Relaxed structures: Zr3Au2Al

One point defect at a time was put into Zr3Au2Al: Zr-on-Al antisite; Al-on-Au antisite. The perfect cell has 48 atoms. Its lattice was held, and the atoms relaxed.

Zr3Au2Al (I41/amd), relaxed in r2SCAN:
{"group": "I4_1/amd", "origin": 2, "cell": {"a": 8.739, "c": 12.359}, "sites": [["Al", "8c", 0, 0, 0], ["Au", "16h", 0, 0.0751, 0.7871], ["Zr", "8e", 0, 0.25, 0.1774], ["Zr", "16g", 0.1978, 0.0522, 0.375]]}

Zr3Au2Al (I41/amd), relaxed in PBEsol:
{"group": "I4_1/amd", "origin": 2, "cell": {"a": 8.664, "c": 12.253}, "sites": [["Al", "8c", 0, 0, 0], ["Au", "16h", 0, 0.0755, 0.7875], ["Zr", "8e", 0, 0.25, 0.1778], ["Zr", "16g", 0.1972, 0.0528, 0.375]]}

Zr3Au2Al (I41/amd), relaxed in r2SCAN+D3(BJ)-ATM:
{"group": "I4_1/amd", "origin": 2, "cell": {"a": 8.712, "c": 12.321}, "sites": [["Al", "8c", 0, 0, 0], ["Au", "16h", 0, 0.0753, 0.7873], ["Zr", "8e", 0, 0.25, 0.1776], ["Zr", "16g", 0.1976, 0.0524, 0.375]]}

A neutral Zr-on-Al antisite in Zr3Au2Al (I41/amd), 48-atom cell, relaxed in r2SCAN:
{"group": "P2/m", "cell": {"a": 8.739, "b": 8.739, "c": 12.359, "beta": 90.0}, "sites": [["Al", "1b", 0, 0.5, 0], ["Al", "1e", 0.5, 0.5, 0], ["Al", "1g", 0.5, 0, 0.5], ["Al", "4o", 0.2515, 0.2504, 0.7509], ["Au", "2m", 0.08, 0, 0.7202], ["Au", "2m", 0.4268, 0, 0.7146], ["Au", "2n", 0.0779, 0.5, 0.7886], ["Au", "2n", 0.4281, 0.5, 0.7887], ["Au", "4o", 0.2498, 0.3251, 0.9634], ["Au", "4o", 0.2606, 0.1808, 0.5397], ["Zr", "1c", 0, 0, 0.5], ["Zr", "2m", 0.2503, 0, 0.3206], ["Zr", "2m", 0.2516, 0, 0.9308], ["Zr", "2n", 0.2464, 0.5, 0.177], ["Zr", "2n", 0.2565, 0.5, 0.5743], ["Zr", "4o", 0.051, 0.3062, 0.3755], ["Zr", "4o", 0.0513, 0.1984, 0.1259], ["Zr", "4o", 0.4412, 0.3039, 0.3731], ["Zr", "4o", 0.4483, 0.1977, 0.124]]}

A neutral Zr-on-Al antisite in Zr3Au2Al (I41/amd), 48-atom cell, relaxed in PBEsol:
{"group": "P2/m", "cell": {"a": 8.664, "b": 8.664, "c": 12.253, "beta": 90.0}, "sites": [["Al", "1b", 0, 0.5, 0], ["Al", "1e", 0.5, 0.5, 0], ["Al", "1g", 0.5, 0, 0.5], ["Al", "4o", 0.2519, 0.2508, 0.7511], ["Au", "2m", 0.0813, 0, 0.7195], ["Au", "2m", 0.4264, 0, 0.7142], ["Au", "2n", 0.0787, 0.5, 0.7885], ["Au", "2n", 0.4279, 0.5, 0.789], ["Au", "4o", 0.2496, 0.3256, 0.9632], ["Au", "4o", 0.261, 0.1797, 0.5404], ["Zr", "1c", 0, 0, 0.5], ["Zr", "2m", 0.2495, 0, 0.3209], ["Zr", "2m", 0.2515, 0, 0.9315], ["Zr", "2n", 0.2457, 0.5, 0.1777], ["Zr", "2n", 0.2565, 0.5, 0.5733], ["Zr", "4o", 0.051, 0.3062, 0.376], ["Zr", "4o", 0.0526, 0.1977, 0.1265], ["Zr", "4o", 0.4397, 0.3043, 0.3727], ["Zr", "4o", 0.4476, 0.1968, 0.1239]]}

A neutral Zr-on-Al antisite in Zr3Au2Al (I41/amd), 48-atom cell, relaxed in r2SCAN+D3(BJ)-ATM:
{"group": "P2/m", "cell": {"a": 8.712, "b": 8.712, "c": 12.321, "beta": 90.0}, "sites": [["Al", "1b", 0, 0.5, 0], ["Al", "1e", 0.5, 0.5, 0], ["Al", "1g", 0.5, 0, 0.5], ["Al", "4o", 0.2516, 0.2505, 0.7509], ["Au", "2m", 0.0803, 0, 0.72], ["Au", "2m", 0.4266, 0, 0.7145], ["Au", "2n", 0.0783, 0.5, 0.7886], ["Au", "2n", 0.428, 0.5, 0.7889], ["Au", "4o", 0.2497, 0.3253, 0.9633], ["Au", "4o", 0.2609, 0.1805, 0.5399], ["Zr", "1c", 0, 0, 0.5], ["Zr", "2m", 0.2502, 0, 0.3205], ["Zr", "2m", 0.2511, 0, 0.9312], ["Zr", "2n", 0.2462, 0.5, 0.1772], ["Zr", "2n", 0.257, 0.5, 0.5741], ["Zr", "4o", 0.0511, 0.3064, 0.3757], ["Zr", "4o", 0.0517, 0.1983, 0.1261], ["Zr", "4o", 0.4407, 0.304, 0.3729], ["Zr", "4o", 0.4482, 0.1973, 0.1239]]}

A neutral Al-on-Au antisite in Zr3Au2Al (I41/amd), 48-atom cell, relaxed in r2SCAN:
48
Lattice="0 6.1793 -6.1793 0 6.1793 6.1793 12.3586 0 0" pbc="T T T"
Au 7.268 5.1 -5.071
Al 4.629 4.636 -4.636
Zr 0.017 6.192 -3.733
Zr 11.702 3.093 -3.086
Zr 9.279 5.55 -3.081
Zr 3.098 6.819 -3.09
Zr 6.199 6.181 -2.43
Au 4.18 4.173 -2.006
Au 8.222 8.23 -2.015
Al 1.55 4.621 -1.558
Al 4.629 1.543 -1.544
Al 10.843 7.704 -1.52
Au 7.268 1.108 -1.08
Au 11.282 5.096 -1.084
Au 1.103 7.256 -1.076
Zr 9.279 3.098 -0.629
Zr 3.091 9.274 -0.643
Zr 12.279 9.96 -0.07
Zr 2.438 0.01 0.01
Zr 0.017 2.446 0.013
Zr 6.199 3.749 0.002
Zr 3.737 6.191 0.011
Zr 8.611 6.181 0.002
Zr 6.17 8.608 -0.004
Zr 3.098 3.089 0.639
Zr 9.276 9.28 0.63
Au 5.105 1.085 1.085
Au 1.103 5.103 1.077
Au 11.276 7.279 1.099
Al 7.738 1.535 1.535
Al 10.843 4.659 1.524
Al 1.522 7.726 1.546
Au 10.354 2.018 2.018
Au 4.152 8.198 2.019
Au 1.982 10.337 1.987
Au 8.222 4.165 2.05
Zr 6.17 6.176 2.428
Zr 0.644 3.114 3.114
Zr 5.558 3.095 3.095
Zr 3.091 5.536 3.095
Zr 9.276 6.81 3.1
Zr 6.811 9.247 3.067
Zr 12.279 6.109 3.781
Al 10.274 4.1 4.1
Au 1.982 8.166 4.157
Al 7.699 4.676 4.676
Au 5.091 5.098 5.098
Zr 9.974 6.116 6.116

A neutral Al-on-Au antisite in Zr3Au2Al (I41/amd), 48-atom cell, relaxed in PBEsol:
48
Lattice="0 6.1266 -6.1266 0 6.1266 6.1266 12.2531 0 0" pbc="T T T"
Au 7.201 5.062 -5.033
Al 4.589 4.595 -4.597
Zr 0.014 6.138 -3.71
Zr 11.594 3.065 -3.062
Zr 9.198 5.496 -3.055
Zr 3.067 6.769 -3.067
Zr 6.141 6.13 -2.403
Au 4.141 4.133 -1.993
Au 8.151 8.158 -1.999
Al 4.589 1.53 -1.531
Al 1.537 4.581 -1.545
Al 10.749 7.636 -1.509
Au 7.201 1.094 -1.064
Au 11.191 5.053 -1.074
Au 1.089 7.189 -1.065
Zr 9.198 3.072 -0.631
Zr 3.067 9.191 -0.649
Zr 12.183 9.878 -0.062
Zr 2.409 0.004 0.004
Zr 0.014 2.417 0.012
Zr 6.141 3.724 0.003
Zr 3.712 6.136 0.009
Zr 8.532 6.13 0.003
Zr 6.121 8.531 -0.001
Zr 3.067 3.06 0.643
Zr 9.198 9.202 0.637
Au 5.062 1.072 1.072
Au 1.089 5.062 1.062
Au 11.184 7.21 1.083
Al 7.67 1.524 1.524
Al 10.749 4.618 1.509
Al 1.513 7.659 1.532
Au 10.263 2.005 2.005
Au 8.151 4.128 2.031
Au 4.118 8.129 2.002
Au 1.97 10.246 1.974
Zr 6.121 6.125 2.404
Zr 6.765 9.169 3.042
Zr 0.648 3.088 3.088
Zr 5.501 3.069 3.069
Zr 3.067 5.478 3.064
Zr 9.198 6.763 3.075
Zr 12.183 6.064 3.751
Al 10.191 4.07 4.07
Au 1.97 8.101 4.119
Al 7.631 4.633 4.633
Au 5.049 5.06 5.06
Zr 9.891 6.072 6.072

A neutral Al-on-Au antisite in Zr3Au2Al (I41/amd), 48-atom cell, relaxed in r2SCAN+D3(BJ)-ATM:
48
Lattice="0 6.1605 -6.1605 0 6.1605 6.1605 12.3209 0 0" pbc="T T T"
Au 7.245 5.085 -5.058
Al 4.615 4.621 -4.622
Zr 0.017 6.174 -3.725
Zr 11.663 3.084 -3.077
Zr 9.25 5.53 -3.072
Zr 3.088 6.801 -3.081
Zr 6.18 6.162 -2.42
Au 4.165 4.159 -2.002
Au 8.198 8.205 -2.01
Al 1.545 4.607 -1.553
Al 4.615 1.538 -1.539
Al 10.81 7.681 -1.516
Au 7.245 1.103 -1.075
Au 11.249 5.082 -1.079
Au 1.098 7.233 -1.072
Zr 9.25 3.089 -0.63
Zr 3.081 9.246 -0.644
Zr 12.242 9.933 -0.07
Zr 2.428 0.01 0.01
Zr 0.017 2.436 0.013
Zr 6.18 3.74 0.001
Zr 3.728 6.171 0.011
Zr 8.583 6.163 0.002
Zr 6.151 8.579 -0.004
Zr 3.088 3.08 0.641
Zr 9.248 9.252 0.631
Au 5.091 1.08 1.08
Au 1.098 5.089 1.073
Au 11.244 7.255 1.095
Al 7.714 1.53 1.53
Al 10.81 4.645 1.521
Al 1.518 7.702 1.542
Au 10.321 2.013 2.013
Au 8.198 4.151 2.045
Au 4.138 8.174 2.014
Au 1.977 10.304 1.982
Zr 6.151 6.157 2.418
Zr 0.644 3.104 3.104
Zr 5.539 3.085 3.085
Zr 3.081 5.516 3.085
Zr 9.248 6.791 3.091
Zr 6.793 9.218 3.058
Zr 12.242 6.09 3.772
Al 10.242 4.087 4.087
Au 1.977 8.142 4.144
Al 7.677 4.661 4.661
Au 5.077 5.084 5.084
Zr 9.946 6.098 6.098
